Relaxed structures: ZnCl2

Sheets with different numbers of (0001) layers were taken from layered ZnCl2, stacked as in the bulk. Each sheet stands free in vacuum, and its atoms and in-plane lattice relaxed.

A sheet of ZnCl2 (R-3m), 1 layer, relaxed in rev-vdW-DF2 (VASP):
3
Lattice="3.5541 0 0 -1.777 3.0779 0 0 0 15.7477" pbc="T T F"
Cl 1.777 1.026 6.494
Zn 0 0 7.874
Cl 0 2.052 9.254

A sheet of ZnCl2 (R-3m), 2 layers, relaxed in rev-vdW-DF2 (VASP):
6
Lattice="3.5546 0 0 -1.7773 3.0784 0 0 0 21.5441" pbc="T T F"
Cl 1.777 1.026 6.461
Zn 0 0 7.84
Cl 0 2.052 9.22
Cl 0 0 12.324
Zn 0 2.052 13.704
Cl 1.777 1.026 15.083

A sheet of ZnCl2 (R-3m), 3 layers, relaxed in rev-vdW-DF2 (VASP):
9
Lattice="3.5561 0 0 -1.778 3.0796 0 0 0 27.3405" pbc="T T F"
Cl 1.778 1.027 6.459
Zn 0 0 7.838
Cl 0 2.053 9.215
Cl 0 0 12.293
Zn 0 2.053 13.67
Cl 1.778 1.027 15.047
Cl 0 2.053 18.125
Zn 1.778 1.027 19.503
Cl 0 0 20.882

A sheet of ZnCl2 (R-3m), 4 layers, relaxed in rev-vdW-DF2 (VASP):
12
Lattice="3.5561 0 0 -1.7781 3.0797 0 0 0 33.1369" pbc="T T F"
Cl 1.778 1.027 6.451
Zn 0 0 7.831
Cl 0 2.053 9.208
Cl 0 0 12.265
Zn 0 2.053 13.642
Cl 1.778 1.027 15.021
Cl 0 2.053 18.116
Zn 1.778 1.027 19.495
Cl 0 0 20.872
Cl 1.778 1.027 23.929
Zn 0 0 25.306
Cl 0 2.053 26.686
